Relaxed structures: BaSr2Cu

In BaSr2Cu, one Sr atom in 14 (site 1 of 2) was replaced by Na, Sc or Hf. All runs used one cell of 28 atoms, in which the atoms and the lattice relaxed.

Na substituting for Sr (site 1 of 2) in BaSr2Cu (R3m), 1 in 14, relaxed in r2SCAN:
{"group": "R3", "cell": {"a": 11.768, "c": 32.411}, "sites": [["Ba", "3a", 0, 0, 0.8579], ["Ba", "9b", 0.0477, 0.8105, 0.5265], ["Ba", "9b", 0.1449, 0.4284, 0.8559], ["Cu", "3a", 0, 0, 0.023], ["Cu", "9b", 0.0465, 0.8176, 0.687], ["Cu", "9b", 0.1443, 0.4296, 0.0243], ["Na", "3a", 0, 0, 0.6355], ["Sr", "3a", 0, 0, 0.4112], ["Sr", "9b", 0.0415, 0.8028, 0.0748], ["Sr", "9b", 0.0488, 0.8109, 0.3044], ["Sr", "9b", 0.1401, 0.4276, 0.6377], ["Sr", "9b", 0.1454, 0.43, 0.4088]]}

Na substituting for Sr (site 1 of 2) in BaSr2Cu (R3m), 1 in 14, relaxed in PBEsol:
{"group": "R3", "cell": {"a": 11.494, "c": 31.415}, "sites": [["Ba", "3a", 0, 0, 0.1419], ["Ba", "9b", 0.0488, 0.2376, 0.8102], ["Ba", "9b", 0.1429, 0.7138, 0.1408], ["Cu", "3a", 0, 0, 0.9771], ["Cu", "9b", 0.0489, 0.2383, 0.6422], ["Cu", "9b", 0.1561, 0.7116, 0.9798], ["Na", "3a", 0, 0, 0.3688], ["Sr", "3a", 0, 0, 0.5883], ["Sr", "9b", 0.0474, 0.2402, 0.0296], ["Sr", "9b", 0.0483, 0.2375, 0.2561], ["Sr", "9b", 0.1335, 0.7053, 0.5913], ["Sr", "9b", 0.1437, 0.7161, 0.3627]]}

Na substituting for Sr (site 1 of 2) in BaSr2Cu (R3m), 1 in 14, relaxed in HSE06:
{"group": "R3", "cell": {"a": 11.865, "c": 32.811}, "sites": [["Ba", "3a", 0, 0, 0.4292], ["Ba", "9b", 0.0474, 0.8098, 0.0977], ["Ba", "9b", 0.1443, 0.4286, 0.4275], ["Cu", "3a", 0, 0, 0.5946], ["Cu", "9b", 0.0456, 0.8207, 0.2581], ["Cu", "9b", 0.1442, 0.4293, 0.5959], ["Na", "3a", 0, 0, 0.2043], ["Sr", "3a", 0, 0, 0.9837], ["Sr", "9b", 0.0397, 0.8009, 0.647], ["Sr", "9b", 0.0485, 0.8109, 0.8751], ["Sr", "9b", 0.1404, 0.4279, 0.2083], ["Sr", "9b", 0.1446, 0.4293, 0.9818]]}

Na substituting for Sr (site 1 of 2) in BaSr2Cu (R3m), 1 in 14, relaxed in HSEsol:
{"group": "R3", "cell": {"a": 11.648, "c": 32.322}, "sites": [["Ba", "3a", 0, 0, 0.8582], ["Ba", "9b", 0.0471, 0.8093, 0.5259], ["Ba", "9b", 0.1444, 0.4287, 0.8563], ["Cu", "3a", 0, 0, 0.0229], ["Cu", "9b", 0.0445, 0.824, 0.6867], ["Cu", "9b", 0.144, 0.4289, 0.0245], ["Na", "3a", 0, 0, 0.6311], ["Sr", "3a", 0, 0, 0.4121], ["Sr", "9b", 0.0385, 0.8001, 0.0754], ["Sr", "9b", 0.049, 0.8103, 0.3039], ["Sr", "9b", 0.1404, 0.4263, 0.637], ["Sr", "9b", 0.144, 0.4289, 0.411]]}

Sc substituting for Sr (site 1 of 2) in BaSr2Cu (R3m), 1 in 14, relaxed in r2SCAN:
{"group": "R3", "cell": {"a": 11.721, "c": 32.178}, "sites": [["Ba", "3a", 0, 0, 0.4279], ["Ba", "9b", 0.0478, 0.8153, 0.1028], ["Ba", "9b", 0.1454, 0.429, 0.4261], ["Cu", "3a", 0, 0, 0.594], ["Cu", "9b", 0.0453, 0.8285, 0.2539], ["Cu", "9b", 0.1494, 0.4316, 0.5964], ["Sc", "3a", 0, 0, 0.2142], ["Sr", "3a", 0, 0, 0.9852], ["Sr", "9b", 0.0389, 0.8006, 0.646], ["Sr", "9b", 0.0543, 0.8137, 0.8753], ["Sr", "9b", 0.1362, 0.4266, 0.2088], ["Sr", "9b", 0.1477, 0.4307, 0.9789]]}

Sc substituting for Sr (site 1 of 2) in BaSr2Cu (R3m), 1 in 14, relaxed in PBEsol:
{"group": "R3", "cell": {"a": 11.49, "c": 31.065}, "sites": [["Ba", "3a", 0, 0, 0.5729], ["Ba", "9b", 0.0485, 0.2371, 0.2403], ["Ba", "9b", 0.1485, 0.7149, 0.5635], ["Cu", "3a", 0, 0, 0.4049], ["Cu", "9b", 0.0516, 0.2353, 0.0699], ["Cu", "9b", 0.1608, 0.7127, 0.4135], ["Sc", "3a", 0, 0, 0.7878], ["Sr", "3a", 0, 0, 0.0136], ["Sr", "9b", 0.0404, 0.2372, 0.4587], ["Sr", "9b", 0.0501, 0.2358, 0.6874], ["Sr", "9b", 0.1318, 0.7041, 0.0197], ["Sr", "9b", 0.1484, 0.7207, 0.792]]}

Sc substituting for Sr (site 1 of 2) in BaSr2Cu (R3m), 1 in 14, relaxed in HSE06:
{"group": "R3", "cell": {"a": 11.816, "c": 32.546}, "sites": [["Ba", "3a", 0, 0, 0.2863], ["Ba", "9b", 0.0495, 0.2377, 0.9543], ["Ba", "9b", 0.1485, 0.7143, 0.2789], ["Cu", "3a", 0, 0, 0.1207], ["Cu", "9b", 0.0511, 0.2352, 0.7847], ["Cu", "9b", 0.1634, 0.7115, 0.1268], ["Sc", "3a", 0, 0, 0.502], ["Sr", "3a", 0, 0, 0.7282], ["Sr", "9b", 0.0444, 0.2415, 0.1729], ["Sr", "9b", 0.0499, 0.2354, 0.401], ["Sr", "9b", 0.1339, 0.7052, 0.734], ["Sr", "9b", 0.1461, 0.7213, 0.5062]]}

Sc substituting for Sr (site 1 of 2) in BaSr2Cu (R3m), 1 in 14, relaxed in HSEsol:
{"group": "R3", "cell": {"a": 11.616, "c": 32.033}, "sites": [["Ba", "3a", 0, 0, 0.1437], ["Ba", "9b", 0.0491, 0.2376, 0.8116], ["Ba", "9b", 0.1484, 0.7145, 0.1359], ["Cu", "3a", 0, 0, 0.9777], ["Cu", "9b", 0.0513, 0.2349, 0.6417], ["Cu", "9b", 0.1634, 0.7116, 0.9839], ["Sc", "3a", 0, 0, 0.3597], ["Sr", "3a", 0, 0, 0.5851], ["Sr", "9b", 0.0441, 0.2412, 0.0301], ["Sr", "9b", 0.05, 0.2358, 0.2581], ["Sr", "9b", 0.1336, 0.7049, 0.5912], ["Sr", "9b", 0.1464, 0.7215, 0.3634]]}

Hf substituting for Sr (site 1 of 2) in BaSr2Cu (R3m), 1 in 14, relaxed in r2SCAN:
{"group": "R3", "cell": {"a": 11.98, "c": 30.642}, "sites": [["Ba", "3a", 0, 0, 0.5787], ["Ba", "9b", 0.044, 0.2359, 0.2452], ["Ba", "9b", 0.1537, 0.722, 0.5459], ["Cu", "3a", 0, 0, 0.3932], ["Cu", "9b", 0.0545, 0.2309, 0.0636], ["Cu", "9b", 0.1569, 0.7179, 0.4313], ["Hf", "3a", 0, 0, 0.7886], ["Sr", "3a", 0, 0, 0.0047], ["Sr", "9b", 0.0081, 0.2095, 0.4553], ["Sr", "9b", 0.0472, 0.225, 0.698], ["Sr", "9b", 0.114, 0.6944, 0.0197], ["Sr", "9b", 0.1674, 0.7214, 0.7906]]}

Hf substituting for Sr (site 1 of 2) in BaSr2Cu (R3m), 1 in 14, relaxed in PBEsol:
{"group": "R3", "cell": {"a": 11.747, "c": 29.582}, "sites": [["Ba", "3a", 0, 0, 0.5781], ["Ba", "9b", 0.0413, 0.2352, 0.2447], ["Ba", "9b", 0.152, 0.7221, 0.548], ["Cu", "3a", 0, 0, 0.3913], ["Cu", "9b", 0.0546, 0.2323, 0.0625], ["Cu", "9b", 0.1553, 0.7196, 0.4321], ["Hf", "3a", 0, 0, 0.7904], ["Sr", "3a", 0, 0, 0.0037], ["Sr", "9b", 0.0056, 0.207, 0.4559], ["Sr", "9b", 0.0463, 0.2229, 0.6973], ["Sr", "9b", 0.1096, 0.6912, 0.0188], ["Sr", "9b", 0.168, 0.721, 0.7909]]}

Hf substituting for Sr (site 1 of 2) in BaSr2Cu (R3m), 1 in 14, relaxed in HSE06:
{"group": "R3", "cell": {"a": 12.123, "c": 30.889}, "sites": [["Ba", "3a", 0, 0, 0.15], ["Ba", "9b", 0.0426, 0.2358, 0.8157], ["Ba", "9b", 0.1538, 0.7205, 0.1176], ["Cu", "3a", 0, 0, 0.9653], ["Cu", "9b", 0.0547, 0.2323, 0.6338], ["Cu", "9b", 0.1561, 0.7193, 0.004], ["Hf", "3a", 0, 0, 0.3613], ["Sr", "3a", 0, 0, 0.5751], ["Sr", "9b", 0.0054, 0.2081, 0.0275], ["Sr", "9b", 0.0458, 0.2215, 0.2699], ["Sr", "9b", 0.1128, 0.6919, 0.5905], ["Sr", "9b", 0.1689, 0.7218, 0.3617]]}

Hf substituting for Sr (site 1 of 2) in BaSr2Cu (R3m), 1 in 14, relaxed in HSEsol:
{"group": "R3", "cell": {"a": 11.928, "c": 30.295}, "sites": [["Ba", "3a", 0, 0, 0.5787], ["Ba", "9b", 0.0421, 0.2355, 0.2446], ["Ba", "9b", 0.1537, 0.7215, 0.5462], ["Cu", "3a", 0, 0, 0.3925], ["Cu", "9b", 0.0549, 0.2317, 0.0623], ["Cu", "9b", 0.1556, 0.7196, 0.4326], ["Hf", "3a", 0, 0, 0.7903], ["Sr", "3a", 0, 0, 0.0032], ["Sr", "9b", 0.0048, 0.2072, 0.456], ["Sr", "9b", 0.0459, 0.2222, 0.6985], ["Sr", "9b", 0.1116, 0.6919, 0.0189], ["Sr", "9b", 0.1692, 0.7221, 0.7906]]}
